Relaxed structures: In2GaNAs2

One point defect at a time was put into In2GaNAs2: In-on-Ga antisite; N-on-As antisite (next to 4 In). The perfect cell has 24 atoms. Its lattice was held, and the atoms relaxed.

A neutral In-on-Ga antisite in In2GaNAs2 (P3m1), 24-atom cell, relaxed in PBE (VASP):
{"group": "P3m1", "cell": {"a": 7.984, "c": 9.914}, "sites": [["As", "1b", "1/3", "2/3", 0.0278], ["As", "1c", "2/3", "1/3", 0.6347], ["As", "3d", 0.1754, 0.3508, 0.6439], ["As", "3d", 0.3365, 0.1682, 0.0186], ["Ga", "3d", 0.5004, 0.0009, 0.5453], ["In", "1a", 0, 0, 0.5541], ["In", "1b", "1/3", "2/3", 0.2946], ["In", "1c", "2/3", "1/3", 0.8992], ["In", "3d", 0.1683, 0.3365, 0.9085], ["In", "3d", 0.3329, 0.1664, 0.2876], ["N", "1a", 0, 0, 0.3337], ["N", "3d", 0.0001, 0.5001, 0.3481]]}

A neutral N-on-As antisite (next to 4 In) in In2GaNAs2 (P3m1), 24-atom cell, relaxed in PBE (VASP):
{"group": "P3m1", "cell": {"a": 7.984, "c": 9.914}, "sites": [["As", "1b", "1/3", "2/3", 0.6266], ["As", "3d", 0.3276, 0.1638, 0.647], ["As", "3d", 0.5002, 0.0003, 0.0196], ["Ga", "1c", "2/3", "1/3", 0.558], ["Ga", "3d", 0.162, 0.324, 0.5412], ["In", "1a", 0, 0, 0.2571], ["In", "1b", "1/3", "2/3", 0.8979], ["In", "3d", 0.0005, 0.5003, 0.2903], ["In", "3d", 0.2946, 0.1473, 0.9228], ["N", "1a", 0, 0, 0.0159], ["N", "1c", "2/3", "1/3", 0.3574], ["N", "3d", 0.1637, 0.3274, 0.3414]]}
